Relaxed structures: Zn2SSe

Biaxial strain was applied to Zn2SSe in the (0001) plane. Positive strain is tensile. The atoms and the rest of the lattice relaxed, so that the only stress is the imposed one.

Zn2SSe (P3m1), +1% biaxial strain in the (0001) plane, relaxed in PBEsol (VASP):
{"group": "P3m1", "cell": {"a": 3.92, "c": 6.34}, "sites": [["S", "1b", "1/3", "2/3", 0.3775], ["Se", "1c", "2/3", "1/3", 0.874], ["Zn", "1b", "1/3", "2/3", 0.0108], ["Zn", "1c", "2/3", "1/3", 0.4876]]}

Zn2SSe (P3m1), +2% biaxial strain in the (0001) plane, relaxed in PBEsol (VASP):
{"group": "P3m1", "cell": {"a": 3.959, "c": 6.302}, "sites": [["S", "1b", "1/3", "2/3", 0.3787], ["Se", "1c", "2/3", "1/3", 0.8755], ["Zn", "1b", "1/3", "2/3", 0.0094], ["Zn", "1c", "2/3", "1/3", 0.4863]]}

Zn2SSe (P3m1), +3% biaxial strain in the (0001) plane, relaxed in PBEsol (VASP):
{"group": "P3m1", "cell": {"a": 3.997, "c": 6.265}, "sites": [["S", "1b", "1/3", "2/3", 0.3799], ["Se", "1c", "2/3", "1/3", 0.877], ["Zn", "1b", "1/3", "2/3", 0.008], ["Zn", "1c", "2/3", "1/3", 0.4852]]}

Zn2SSe (P3m1), +3% biaxial strain in the (0001) plane, other dimensions held, relaxed in PBEsol (VASP):
{"group": "P3m1", "cell": {"a": 3.997, "c": 6.379}, "sites": [["S", "1b", "1/3", "2/3", 0.3779], ["Se", "1c", "2/3", "1/3", 0.8756], ["Zn", "1b", "1/3", "2/3", 0.0094], ["Zn", "1c", "2/3", "1/3", 0.4872]]}
